Relaxed structures: YTaO4

Biaxial strain was applied to YTaO4 in the (010) plane. Positive strain is tensile. Indices refer to the conventional cell of the ordered crystal (P21). The atoms and the rest of the lattice relaxed, so that the only stress is the imposed one.

YTaO4 (P21), -1% biaxial strain in the (010) plane, relaxed in PBE (VASP):
{"group": "P2_1", "cell": {"a": 5.148, "b": 5.258, "c": 5.373, "beta": 97.85}, "sites": [["O", "2a", 0.0436, 0.3179, 0.0603], ["O", "2a", 0.1282, 0.1135, 0.6022], ["O", "2a", 0.44, 0.7794, 0.2079], ["O", "2a", 0.4689, 0.7547, 0.7666], ["Ta", "2a", 0.28, 0.0534, 0.9577], ["Y", "2a", 0.2739, 0.4809, 0.4641]]}

YTaO4 (P21), -0.5% biaxial strain in the (010) plane, relaxed in PBE (VASP):
{"group": "P2_1", "cell": {"a": 5.174, "b": 5.24, "c": 5.4, "beta": 97.85}, "sites": [["O", "2a", 0.0424, 0.3134, 0.0636], ["O", "2a", 0.1266, 0.1165, 0.6054], ["O", "2a", 0.4405, 0.779, 0.2067], ["O", "2a", 0.4694, 0.7555, 0.766], ["Ta", "2a", 0.2803, 0.0541, 0.958], ["Y", "2a", 0.2733, 0.4815, 0.4635]]}

YTaO4 (P21), +0.5% biaxial strain in the (010) plane, relaxed in PBE (VASP):
{"group": "P2_1", "cell": {"a": 5.226, "b": 5.204, "c": 5.455, "beta": 97.85}, "sites": [["O", "2a", 0.0407, 0.3042, 0.0705], ["O", "2a", 0.1231, 0.1231, 0.6122], ["O", "2a", 0.4413, 0.778, 0.2041], ["O", "2a", 0.4702, 0.7568, 0.7647], ["Ta", "2a", 0.2809, 0.0555, 0.9589], ["Y", "2a", 0.2719, 0.4824, 0.4622]]}

YTaO4 (P21), +1% biaxial strain in the (010) plane, relaxed in PBE (VASP):
{"group": "P2_1", "cell": {"a": 5.252, "b": 5.186, "c": 5.482, "beta": 97.85}, "sites": [["O", "2a", 0.0403, 0.3001, 0.0737], ["O", "2a", 0.1215, 0.1264, 0.6157], ["O", "2a", 0.4415, 0.7774, 0.2027], ["O", "2a", 0.4704, 0.7573, 0.7639], ["Ta", "2a", 0.2813, 0.0561, 0.9594], ["Y", "2a", 0.2711, 0.4827, 0.4614]]}

YTaO4 (P21), +1% biaxial strain in the (010) plane, other dimensions held, relaxed in PBE (VASP):
{"group": "P2_1", "cell": {"a": 5.252, "b": 5.222, "c": 5.482, "beta": 97.85}, "sites": [["O", "2a", 0.0406, 0.2997, 0.0736], ["O", "2a", 0.1209, 0.1269, 0.6165], ["O", "2a", 0.4419, 0.7778, 0.2025], ["O", "2a", 0.4702, 0.7572, 0.7635], ["Ta", "2a", 0.2813, 0.0569, 0.9597], ["Y", "2a", 0.2715, 0.4815, 0.4614]]}
